Computed properties of BaMgCu2P2 (P-3m1)

The starting structure is a calculated one from the Alexandria database (agm004753205).

Method
Structure relaxed by r2SCAN in the program VASP. Relaxed separately: PBEsol (VASP) and the machine-learned potential SevenNet-0.

Computing times, on virtual CPUs of a shared AMD EPYC server
Method | k-points | One run
r2SCAN (VASP) | 10×10×5 | not given
r2SCAN (GPAW) | 10×10×5 | 3.5 min on 8 CPUs
PBEsol (VASP) | 10×10×5 | not given
v2-sregTM (VASP) | 10×10×5 | not given
r2SCAN+D3(BJ) (VASP) | 10×10×5 | not given
HSE06 (VASP) | 8×8×4 | not given
HSEsol (VASP) | 8×8×4 | not given
SevenNet-0 | n/a | under 1 s on 1 CPU
One run is the wall time to compute the 6-atom cell from scratch, at fixed geometry with those k-points, plus any analysis of its bands, orbitals and charges, which differs between methods. HSE06 (VASP) takes its exact exchange from every second k-point along each axis. HSEsol (VASP) takes its exact exchange from every second k-point along each axis.

The formation energy's elemental references include orthorhombic P. The density of states is a broadened average over interpolated bands, and can be 20% or more from the value at the Fermi level itself.

Structure
data_BaMgCu2P2
_symmetry_space_group_name_H-M 'P-3m1'
_symmetry_Int_Tables_number 164
_cell_length_a 4.067
_cell_length_b 4.067
_cell_length_c 7.827
_cell_angle_alpha 90
_cell_angle_beta 90
_cell_angle_gamma 120
loop_
_atom_site_label
_atom_site_fract_x
_atom_site_fract_y
_atom_site_fract_z
Mg1 0 0 0.5
P1 0.6667 0.3333 0.2889
Cu1 0.3333 0.6667 0.3241
Ba1 0 0 0

Stability
At 0 K, SevenNet-0 finds no imaginary vibration in a supercell of 24 atoms.

Properties
Method | Formation energy (eV/atom) | Volume per atom (Å³) | Bulk modulus (GPa) | Density of states at E_F (states/eV per atom)
r2SCAN | −0.702 | 18.69 | n/a | 0.08
PBEsol | −0.643 | 18.16 | n/a | 0.10
SevenNet-0 | −0.615 | 19.06 | 81 | n/a

It has no band gap in r2SCAN, and the states at the Fermi level are mainly Cu d and P p. It has none in HSE06 or HSEsol either.